Relaxed structures: PtS2

In PtS2, one Pt atom in 9 was replaced by Fe, In or Bi. All runs used one cell of 27 atoms, in which the atoms and the lattice relaxed.

Fe substituting for Pt in PtS2 (P-3m1), 1 in 9, spin-polarized, relaxed in r2SCAN+rVV10 (our DFT code):
{"group": "R-3m", "cell": {"a": 10.625, "c": 14.883}, "sites": [["Fe", "3a", 0, 0, 0], ["Pt", "6c", 0, 0, 0.3335], ["Pt", "18f", 0, 0.3316, 0], ["S", "18h", 0.1072, 0.2145, 0.0803], ["S", "18h", 0.1106, 0.5553, 0.4156], ["S", "18h", 0.1107, 0.5553, 0.0826]]}

Fe substituting for Pt in PtS2 (P-3m1), 1 in 9, spin-polarized, relaxed in rVV10 (our DFT code):
{"group": "R-3m", "cell": {"a": 10.818, "c": 14.877}, "sites": [["Fe", "3a", 0, 0, 0], ["Pt", "6c", 0, 0, 0.3337], ["Pt", "18f", 0, 0.3315, 0], ["S", "18h", 0.1065, 0.213, 0.0813], ["S", "18h", 0.1105, 0.5553, 0.0842], ["S", "18h", 0.1106, 0.5553, 0.4168]]}

Fe substituting for Pt in PtS2 (P-3m1), 1 in 9, spin-polarized, relaxed in vdW-DF-cx (SIESTA):
{"group": "R-3m", "cell": {"a": 10.648, "c": 14.052}, "sites": [["Fe", "3a", 0, 0, 0], ["Pt", "6c", 0, 0, 0.334], ["Pt", "18f", 0, 0.3313, 0], ["S", "18h", 0.1054, 0.2109, 0.0855], ["S", "18h", 0.1102, 0.5551, 0.0888], ["S", "18h", 0.1107, 0.5553, 0.4211]]}

In substituting for Pt in PtS2 (P-3m1), 1 in 9, relaxed in r2SCAN+rVV10 (our DFT code):
{"group": "R-3m", "cell": {"a": 10.744, "c": 15.102}, "sites": [["In", "3a", 0, 0, 0], ["Pt", "6c", 0, 0, 0.3311], ["Pt", "18f", 0, 0.335, 0], ["S", "18h", 0.0933, 0.5467, 0.7524], ["S", "18h", 0.1095, 0.219, 0.4129], ["S", "18h", 0.1103, 0.5552, 0.4149]]}

In substituting for Pt in PtS2 (P-3m1), 1 in 9, relaxed in rVV10 (our DFT code):
{"group": "R-3m", "cell": {"a": 10.954, "c": 15.026}, "sites": [["In", "3a", 0, 0, 0], ["Pt", "6c", 0, 0, 0.3309], ["Pt", "18f", 0, 0.3349, 0], ["S", "18h", 0.0934, 0.5467, 0.7539], ["S", "18h", 0.1094, 0.2189, 0.4145], ["S", "18h", 0.1104, 0.5552, 0.4168]]}

In substituting for Pt in PtS2 (P-3m1), 1 in 9, relaxed in vdW-DF-cx (SIESTA):
{"group": "R-3m", "cell": {"a": 10.792, "c": 14.334}, "sites": [["In", "3a", 0, 0, 0], ["Pt", "6c", 0, 0, 0.33], ["Pt", "18f", 0, 0.3352, 0], ["S", "18h", 0.0932, 0.5466, 0.7575], ["S", "18h", 0.109, 0.2181, 0.4178], ["S", "18h", 0.1105, 0.5552, 0.4207]]}

Bi substituting for Pt in PtS2 (P-3m1), 1 in 9, spin-polarized, relaxed in r2SCAN+rVV10 (our DFT code):
{"group": "R-3m", "cell": {"a": 10.727, "c": 15.997}, "sites": [["Bi", "3a", 0, 0, 0], ["Pt", "6c", 0, 0, 0.3311], ["Pt", "18f", 0, 0.3364, 0], ["S", "18h", 0.0851, 0.5426, 0.7512], ["S", "18h", 0.1096, 0.2191, 0.4091], ["S", "18h", 0.111, 0.5555, 0.4111]]}

Bi substituting for Pt in PtS2 (P-3m1), 1 in 9, spin-polarized, relaxed in rVV10 (our DFT code):
{"group": "R-3m", "cell": {"a": 10.975, "c": 15.461}, "sites": [["Bi", "3a", 0, 0, 0], ["Pt", "6c", 0, 0, 0.3304], ["Pt", "18f", 0, 0.3365, 0], ["S", "18h", 0.0853, 0.5426, 0.7547], ["S", "18h", 0.1093, 0.2186, 0.4123], ["S", "18h", 0.1109, 0.5554, 0.4151]]}

Bi substituting for Pt in PtS2 (P-3m1), 1 in 9, spin-polarized, relaxed in vdW-DF-cx (SIESTA) (doubtful):
{"group": "R-3m", "cell": {"a": 10.835, "c": 14.549}, "sites": [["Bi", "3a", 0, 0, 0], ["Pt", "6c", 0, 0, 0.329], ["Pt", "18f", 0, 0.3368, 0], ["S", "18h", 0.0846, 0.5423, 0.7592], ["S", "18h", 0.1087, 0.2174, 0.4161], ["S", "18h", 0.1107, 0.5554, 0.4201]]}
